ZrPtSSe3 (Cm)

The starting structure is that of PtSe2 (P-3m1), with 1/4 of the Se replaced by S and 1/2 of the Pt replaced by Zr in one ordered arrangement.

VASP relaxed the cell in HSE06+D3, with PBE PAW potentials (S, Se, Zr_sv, Pt), a 450 eV cutoff, Gaussian smearing of 0.02 eV, 25% exact exchange screened at 0.2 1/Å, Pulay mixing, and energies, forces and stresses corrected to twice the k-points along each axis by r2SCAN's change. That geometry also served for LDA+SOC (GPAW). A copy was also relaxed with r2SCAN+D3(BJ) (our DFT code).

Computing times, on virtual CPUs of a shared AMD EPYC server
Method | k-points | One run
HSE06+D3 (VASP) | 4×3×4 | not given
r2SCAN+D3(BJ) (our DFT code) | 7×5×7 | 94 s on 1 CPU
LDA+SOC (GPAW) | 7×5×7 | not given
r2SCAN+rVV10 (VASP) | 7×5×7 | not given
MS-PBEl (VASP) | 7×5×7 | not given
sX-LDA (VASP) | 4×3×4 | not given
One run is the wall time to compute the 6-atom cell from scratch, at fixed geometry with those k-points, plus any analysis of its bands, orbitals and charges, which differs between methods. Semilocal runs correct the energies, forces and stresses of HSE06+D3 (VASP) for a coarse k-mesh, and a single run's time leaves them out.

The formation energy's elemental references include the S8 molecule. HSE06+D3 (VASP): In tests on layered crystals, this functional mostly had a layer's own lattice within 1%, but put the layers 2 to 3% too far apart. The HSE06+D3 k-mesh is coarse, which can put its gap about 0.05 eV off.

The crystal is monoclinic (Cm). Its primitive cell in extended XYZ format, in Å:
6
Lattice="0 3.6737 0 -3.075 0 5.2703 4.0042 -1.8368 5.5455" pbc="T T T"
S 0.872 1.837 1.528
Se 1.499 1.837 6.431
Se -0.849 0 4.315
Se 0.229 0 9.439
Zr 2.596 0 7.943
Pt -0.021 0 0.156

Zr has 1 S at 2.44 and 5 Se at 2.62 to 2.80 Å; Pt has 2 S at 2.46 and 4 Se at 2.49 to 2.59 Å.

At 0 K, rVV10 in our DFT code finds no imaginary vibration at the zone centre.

Property | Method and value
Band gap (eV) | HSE06+D3 gives 1.04, r2SCAN+D3(BJ) gives 0.46, LDA+SOC gives 0.18
Formation energy (eV/atom) | r2SCAN+D3(BJ) gives −0.962
Volume per atom (Å³) | HSE06+D3 gives 23.36, r2SCAN+D3(BJ) gives 23.06
Harmonic-mean electron mass (m_e) | HSE06+D3 gives 0.426, r2SCAN+D3(BJ) gives 0.442
Harmonic-mean hole mass (m_e) | HSE06+D3 gives 0.64

In HSE06+D3 the gap is indirect.